Relaxed structures: MgSiO3

In MgSiO3, one O atom in 42 was replaced by H or C. All runs used one cell of 70 atoms, in which the atoms and the lattice relaxed.

MgSiO3 (R-3), relaxed in r2SCAN+D4:
{"group": "R-3", "cell": {"a": 4.721, "c": 13.516}, "sites": [["Mg", "6c", 0, 0, 0.1405], ["O", "18f", 0.0113, 0.6309, 0.9262], ["Si", "6c", 0, 0, 0.3423]]}
